Relaxed structures: WMoN2

In WMoN2, every W atom was replaced by V or Nb. Each began in the structure of WMoN2, and the atoms and the lattice relaxed within its symmetry.

NbMoN2 (Pmm2), relaxed in PBEsol:
{"group": "Pmm2", "cell": {"a": 2.835, "b": 2.889, "c": 5.009}, "sites": [["Mo", "1d", 0.5, 0.5, 0.5014], ["N", "1a", 0, 0, 0.6644], ["N", "1b", 0, 0.5, 0.1684], ["Nb", "1c", 0.5, 0, 0.9992]]}

NbMoN2 (Pmm2), held on the lattice of WMoN2, relaxed in PBEsol:
{"group": "Pmm2", "cell": {"a": 2.843, "b": 2.849, "c": 4.934}, "sites": [["Mo", "1d", 0.5, 0.5, 0.4987], ["N", "1a", 0, 0, 0.3357], ["N", "1c", 0.5, 0, 0.8314], ["Nb", "1b", 0, 0.5, 0.0008]]}

NbMoN2 (Pmm2), held on the lattice of WMoN2, relaxed in r2SCAN:
{"group": "Pmm2", "cell": {"a": 2.855, "b": 2.866, "c": 4.958}, "sites": [["Mo", "1d", 0.5, 0.5, 0.4984], ["N", "1a", 0, 0, 0.3355], ["N", "1c", 0.5, 0, 0.8318], ["Nb", "1b", 0, 0.5, 0.001]]}
